Relaxed structures: InAs

In InAs, one As atom in 16 was replaced by S or Se. All runs used one cell of 32 atoms, in which the atoms and the lattice relaxed.

InAs (Fm-3m), relaxed in LDA (our DFT code):
{"group": "Fm-3m", "cell": {"a": 5.604}, "sites": [["As", "4b", 0, 0, 0.5], ["In", "4a", 0, 0, 0]]}

S substituting for As in InAs (Fm-3m), 1 in 16, relaxed in r2SCAN (our DFT code):
{"group": "Im-3m", "cell": {"a": 11.354}, "sites": [["As", "6b", 0, 0, 0.5], ["As", "24h", 0, 0.2476, 0.2476], ["In", "8c", 0.25, 0.25, 0.25], ["In", "12d", 0, 0.25, 0.5], ["In", "12e", 0, 0, 0.2493], ["S", "2a", 0, 0, 0]]}

S substituting for As in InAs (Fm-3m), 1 in 16, relaxed in PBEsol (Quantum ESPRESSO):
{"group": "Im-3m", "cell": {"a": 11.295}, "sites": [["As", "6b", 0, 0, 0.5], ["As", "24h", 0, 0.2476, 0.2476], ["In", "8c", 0.25, 0.25, 0.25], ["In", "12d", 0, 0.25, 0.5], ["In", "12e", 0, 0, 0.2478], ["S", "2a", 0, 0, 0]]}

S substituting for As in InAs (Fm-3m), 1 in 16, relaxed in LDA (our DFT code):
{"group": "Im-3m", "cell": {"a": 11.192}, "sites": [["As", "6b", 0, 0, 0.5], ["As", "24h", 0, 0.2477, 0.2477], ["In", "8c", 0.25, 0.25, 0.25], ["In", "12d", 0, 0.25, 0.5], ["In", "12e", 0, 0, 0.248], ["S", "2a", 0, 0, 0]]}

S substituting for As in InAs (Fm-3m), 1 in 16, relaxed in r2SCAN+SOC (our DFT code):
{"group": "Im-3m", "cell": {"a": 11.352}, "sites": [["As", "6b", 0, 0, 0.5], ["As", "24h", 0, 0.2475, 0.2475], ["In", "8c", 0.25, 0.25, 0.25], ["In", "12d", 0, 0.25, 0.5], ["In", "12e", 0, 0, 0.2492], ["S", "2a", 0, 0, 0]]}

S substituting for As in InAs (Fm-3m), 1 in 16, relaxed in HSE06 (our DFT code):
{"group": "Im-3m", "cell": {"a": 11.332}, "sites": [["As", "6b", 0, 0, 0.5], ["As", "24h", 0, 0.2475, 0.2475], ["In", "8c", 0.25, 0.25, 0.25], ["In", "12d", 0, 0.25, 0.5], ["In", "12e", 0, 0, 0.2493], ["S", "2a", 0, 0, 0]]}

Se substituting for As in InAs (Fm-3m), 1 in 16, relaxed in r2SCAN (our DFT code):
{"group": "Im-3m", "cell": {"a": 11.382}, "sites": [["As", "6b", 0, 0, 0.5], ["As", "24h", 0, 0.2484, 0.2484], ["In", "8c", 0.25, 0.25, 0.25], ["In", "12d", 0, 0.25, 0.5], ["In", "12e", 0, 0, 0.2538], ["Se", "2a", 0, 0, 0]]}

Se substituting for As in InAs (Fm-3m), 1 in 16, relaxed in PBEsol (Quantum ESPRESSO):
{"group": "Im-3m", "cell": {"a": 11.322}, "sites": [["As", "6b", 0, 0, 0.5], ["As", "24h", 0, 0.2484, 0.2484], ["In", "8c", 0.25, 0.25, 0.25], ["In", "12d", 0, 0.25, 0.5], ["In", "12e", 0, 0, 0.2528], ["Se", "2a", 0, 0, 0]]}

Se substituting for As in InAs (Fm-3m), 1 in 16, relaxed in LDA (our DFT code):
{"group": "Im-3m", "cell": {"a": 11.219}, "sites": [["As", "6b", 0, 0, 0.5], ["As", "24h", 0, 0.2485, 0.2485], ["In", "8c", 0.25, 0.25, 0.25], ["In", "12d", 0, 0.25, 0.5], ["In", "12e", 0, 0, 0.2528], ["Se", "2a", 0, 0, 0]]}

Se substituting for As in InAs (Fm-3m), 1 in 16, relaxed in r2SCAN+SOC (our DFT code):
{"group": "Im-3m", "cell": {"a": 11.381}, "sites": [["As", "6b", 0, 0, 0.5], ["As", "24h", 0, 0.2483, 0.2483], ["In", "8c", 0.25, 0.25, 0.25], ["In", "12d", 0, 0.25, 0.5], ["In", "12e", 0, 0, 0.2538], ["Se", "2a", 0, 0, 0]]}

Se substituting for As in InAs (Fm-3m), 1 in 16, relaxed in HSE06 (our DFT code):
{"group": "Im-3m", "cell": {"a": 11.36}, "sites": [["As", "6b", 0, 0, 0.5], ["As", "24h", 0, 0.2483, 0.2483], ["In", "8c", 0.25, 0.25, 0.25], ["In", "12d", 0, 0.25, 0.5], ["In", "12e", 0, 0, 0.2538], ["Se", "2a", 0, 0, 0]]}
